Pb4S3O5 (P1)

Pb4S3O5 was built from PbO2 (Pbcn) by replacing 37.5% of the O by S in an ordered pattern.

How was it computed?
Structure relaxed by r2SCAN in our DFT code. Also run on that structure: GAM (VASP) and rev-vdW-DF2 (VASP). Relaxed separately: PBEsol (our DFT code).

Computing times, on virtual CPUs of a shared AMD EPYC server
Method | k-points | One run
r2SCAN (our DFT code) | 7×6×6 | 2.4 min on 2 CPUs
r2SCAN (VASP) | 7×6×6 | not given
PBEsol (our DFT code) | 7×6×6 | 3.3 min on 1 CPU
GAM (VASP) | 7×6×6 | not given
rev-vdW-DF2 (VASP) | 7×6×6 | not given
One run is the wall time to compute the 12-atom cell from scratch, at fixed geometry with those k-points, plus any analysis of its bands, orbitals and charges, which differs between methods.

The formation energy's elemental references include the S8 molecule. GAM is a nonseparable gradient functional of the Minnesota family, made for molecules, including those with transition metals. The density of states is a broadened average over interpolated bands, and can be 20% or more from the value at the Fermi level itself.

Where are the atoms?
The crystal is triclinic (P1). Its primitive cell in POSCAR format:
Pb4S3O5
1.0
5.2834 -0.0996 -0.0885
-0.0989 7.0764 -0.2456
-0.1032 -0.2309 5.7851
O S Pb
5 3 4
Direct
0.2578 0.1187 0.0664
0.7929 0.8738 0.9346
0.7101 0.6198 0.4246
0.2925 0.6501 0.0764
0.2293 0.8685 0.5848
0.2038 0.4157 0.5661
0.7917 0.4234 0.9355
0.7385 0.0721 0.4238
0.0247 0.0906 0.7751
0.9919 0.7849 0.2562
0.4579 0.3848 0.2152
0.509 0.6976 0.7414

What does the calculation predict?
Property | r2SCAN | PBEsol | GAM | rev-vdW-DF2
Formation energy (eV/atom) | −0.504 | −0.435 | n/a | n/a
Volume per atom (Å³) | 17.99 | 17.54 | n/a | n/a
Density of states within 0.4 eV of E_F (states/eV per atom) | 0.33 | 0.37 | 0.39 | 0.38

It has no band gap in r2SCAN, and the states at the Fermi level are mainly S p and O p.